Relaxed structures: Al3N2P

Biaxial strain was applied to Al3N2P in the (001) plane. Positive strain is tensile. Indices refer to the conventional cell of the ordered crystal (Imm2). The atoms and the rest of the lattice relaxed, so that the only stress is the imposed one.

Al3N2P (Imm2), relaxed in r2SCAN (VASP):
{"group": "Imm2", "cell": {"a": 3.323, "b": 10.08, "c": 4.682}, "sites": [["Al", "2b", 0, 0.5, 0.9244], ["Al", "4d", 0, 0.1907, 0.0342], ["N", "4d", 0, 0.3264, 0.7506], ["P", "2a", 0, 0, 0.756]]}

Al3N2P (Imm2), relaxed in PBEsol (VASP):
{"group": "Imm2", "cell": {"a": 3.314, "b": 10.099, "c": 4.686}, "sites": [["Al", "2b", 0, 0.5, 0.9203], ["Al", "4d", 0, 0.1915, 0.0357], ["N", "4d", 0, 0.3261, 0.7504], ["P", "2a", 0, 0, 0.7576]]}

Al3N2P (Imm2), -1.6% biaxial strain in the (001) plane, relaxed in r2SCAN (VASP):
{"group": "Imm2", "cell": {"a": 3.27, "b": 9.918, "c": 4.763}, "sites": [["Al", "2b", 0, 0.5, 0.0739], ["Al", "4d", 0, 0.1911, 0.9663], ["N", "4d", 0, 0.3266, 0.2496], ["P", "2a", 0, 0, 0.2443]]}

Al3N2P (Imm2), -1.6% biaxial strain in the (001) plane, relaxed in PBEsol (VASP):
{"group": "Imm2", "cell": {"a": 3.261, "b": 9.937, "c": 4.774}, "sites": [["Al", "2b", 0, 0.5, 0.9222], ["Al", "4d", 0, 0.192, 0.035], ["N", "4d", 0, 0.3262, 0.7502], ["P", "2a", 0, 0, 0.7573]]}

Al3N2P (Imm2), -1.6% biaxial strain in the (001) plane, relaxed in LDA (SIESTA):
{"group": "Imm2", "cell": {"a": 3.237, "b": 9.878, "c": 4.749}, "sites": [["Al", "2b", 0, 0.5, 0.922], ["Al", "4d", 0, 0.1921, 0.0349], ["N", "4d", 0, 0.3263, 0.7502], ["P", "2a", 0, 0, 0.7577]]}

Al3N2P (Imm2), -0.8% biaxial strain in the (001) plane, relaxed in r2SCAN (VASP):
{"group": "Imm2", "cell": {"a": 3.296, "b": 9.998, "c": 4.723}, "sites": [["Al", "2b", 0, 0.5, 0.9252], ["Al", "4d", 0, 0.1909, 0.034], ["N", "4d", 0, 0.3265, 0.7505], ["P", "2a", 0, 0, 0.7558]]}

Al3N2P (Imm2), -0.8% biaxial strain in the (001) plane, relaxed in PBEsol (VASP):
{"group": "Imm2", "cell": {"a": 3.288, "b": 10.018, "c": 4.732}, "sites": [["Al", "2b", 0, 0.5, 0.9211], ["Al", "4d", 0, 0.1918, 0.0354], ["N", "4d", 0, 0.3261, 0.7503], ["P", "2a", 0, 0, 0.7576]]}

Al3N2P (Imm2), -0.8% biaxial strain in the (001) plane, relaxed in LDA (SIESTA):
{"group": "Imm2", "cell": {"a": 3.263, "b": 9.959, "c": 4.705}, "sites": [["Al", "2b", 0, 0.5, 0.9215], ["Al", "4d", 0, 0.1918, 0.0351], ["N", "4d", 0, 0.3262, 0.7503], ["P", "2a", 0, 0, 0.7577]]}

Al3N2P (Imm2), +0.8% biaxial strain in the (001) plane, relaxed in r2SCAN (VASP):
{"group": "Imm2", "cell": {"a": 3.349, "b": 10.16, "c": 4.639}, "sites": [["Al", "2b", 0, 0.5, 0.0766], ["Al", "4d", 0, 0.1906, 0.9654], ["N", "4d", 0, 0.3263, 0.2494], ["P", "2a", 0, 0, 0.2439]]}

Al3N2P (Imm2), +0.8% biaxial strain in the (001) plane, relaxed in PBEsol (VASP):
{"group": "Imm2", "cell": {"a": 3.341, "b": 10.179, "c": 4.641}, "sites": [["Al", "2b", 0, 0.5, 0.919], ["Al", "4d", 0, 0.1913, 0.0361], ["N", "4d", 0, 0.326, 0.7504], ["P", "2a", 0, 0, 0.7579]]}

Al3N2P (Imm2), +0.8% biaxial strain in the (001) plane, relaxed in LDA (SIESTA):
{"group": "Imm2", "cell": {"a": 3.316, "b": 10.119, "c": 4.616}, "sites": [["Al", "2b", 0, 0.5, 0.9196], ["Al", "4d", 0, 0.1913, 0.0358], ["N", "4d", 0, 0.3261, 0.7504], ["P", "2a", 0, 0, 0.7581]]}

Al3N2P (Imm2), +1.6% biaxial strain in the (001) plane, relaxed in r2SCAN (VASP):
{"group": "Imm2", "cell": {"a": 3.376, "b": 10.24, "c": 4.595}, "sites": [["Al", "2b", 0, 0.5, 0.9223], ["Al", "4d", 0, 0.1904, 0.035], ["N", "4d", 0, 0.3263, 0.7507], ["P", "2a", 0, 0, 0.7563]]}

Al3N2P (Imm2), +1.6% biaxial strain in the (001) plane, relaxed in PBEsol (VASP):
{"group": "Imm2", "cell": {"a": 3.367, "b": 10.26, "c": 4.593}, "sites": [["Al", "2b", 0, 0.5, 0.9186], ["Al", "4d", 0, 0.191, 0.0364], ["N", "4d", 0, 0.326, 0.7504], ["P", "2a", 0, 0, 0.7578]]}

Al3N2P (Imm2), +1.6% biaxial strain in the (001) plane, relaxed in LDA (SIESTA):
{"group": "Imm2", "cell": {"a": 3.342, "b": 10.2, "c": 4.57}, "sites": [["Al", "2b", 0, 0.5, 0.9186], ["Al", "4d", 0, 0.1911, 0.0361], ["N", "4d", 0, 0.3261, 0.7504], ["P", "2a", 0, 0, 0.7583]]}

Al3N2P (Imm2), +1.6% biaxial strain in the (001) plane, other dimensions held, relaxed in r2SCAN (VASP):
{"group": "Imm2", "cell": {"a": 3.376, "b": 10.24, "c": 4.682}, "sites": [["Al", "2b", 0, 0.5, 0.9248], ["Al", "4d", 0, 0.1904, 0.0338], ["N", "4d", 0, 0.3265, 0.751], ["P", "2a", 0, 0, 0.7555]]}

Al3N2P (Imm2), +1.6% biaxial strain in the (001) plane, other dimensions held, relaxed in PBEsol (VASP):
{"group": "Imm2", "cell": {"a": 3.367, "b": 10.26, "c": 4.686}, "sites": [["Al", "2b", 0, 0.5, 0.9215], ["Al", "4d", 0, 0.191, 0.035], ["N", "4d", 0, 0.3262, 0.7508], ["P", "2a", 0, 0, 0.7569]]}

Al3N2P (Imm2), +1.6% biaxial strain in the (001) plane, other dimensions held, relaxed in LDA (SIESTA):
{"group": "Imm2", "cell": {"a": 3.342, "b": 10.2, "c": 4.662}, "sites": [["Al", "2b", 0, 0.5, 0.9212], ["Al", "4d", 0, 0.1911, 0.0349], ["N", "4d", 0, 0.3262, 0.7507], ["P", "2a", 0, 0, 0.7574]]}
